Relaxed structures: SnS2

The crystal structure of SnS2 was changed from Fd-3m to P63mc, octahedral (1T) or pyrite. The composition was held, and the atoms and the lattice relaxed within each structure's symmetry.

SnS2 (Pa-3), relaxed in PBE+D3(BJ) (VASP):
{"group": "Pa-3", "cell": {"a": 6.314}, "sites": [["S", "8c", 0.1503, 0.6503, 0.8497], ["Sn", "4a", 0, 0, 0]]}
